Relaxed structures: IrPtSi4

Shear strain was applied to IrPtSi4 between [100] and [001]. The strain is the decrease of the right angle between them, in hundredths of a radian. Indices refer to the conventional cell of the ordered crystal (P4/mmm). On the cubic axes of the simpler crystal in which Pt and Ir aren't told apart, [001] is of the type <100> and [100] is of the type <110>. Only the atoms relaxed in the strained cells.

IrPtSi4 (P4/mmm), relaxed in PBE (VASP):
{"group": "P4/mmm", "cell": {"a": 4.079, "c": 5.746}, "sites": [["Ir", "1d", 0.5, 0.5, 0.5], ["Pt", "1a", 0, 0, 0], ["Si", "4i", 0, 0.5, 0.2555]]}

IrPtSi4 (P4/mmm), +1.5% shear strain between [100] and [001], relaxed in PBE (VASP):
{"group": "P2/m", "cell": {"a": 4.079, "b": 4.079, "c": 5.745, "beta": 90.86}, "sites": [["Ir", "1h", 0.5, 0.5, 0.5], ["Pt", "1a", 0, 0, 0], ["Si", "2m", 0.4967, 0, 0.7445], ["Si", "2n", 0.0037, 0.5, 0.7445]]}

IrPtSi4 (P4/mmm), +3% shear strain between [100] and [001], relaxed in PBE (VASP):
{"group": "P2/m", "cell": {"a": 4.08, "b": 4.079, "c": 5.745, "beta": 91.72}, "sites": [["Ir", "1h", 0.5, 0.5, 0.5], ["Pt", "1a", 0, 0, 0], ["Si", "2m", 0.4937, 0, 0.7446], ["Si", "2n", 0.0072, 0.5, 0.7444]]}

IrPtSi4 (P4/mmm), +4.5% shear strain between [100] and [001], relaxed in PBE (VASP):
{"group": "P2/m", "cell": {"a": 4.08, "b": 4.079, "c": 5.746, "beta": 92.58}, "sites": [["Ir", "1h", 0.5, 0.5, 0.5], ["Pt", "1a", 0, 0, 0], ["Si", "2m", 0.4905, 0, 0.7446], ["Si", "2n", 0.0109, 0.5, 0.7445]]}
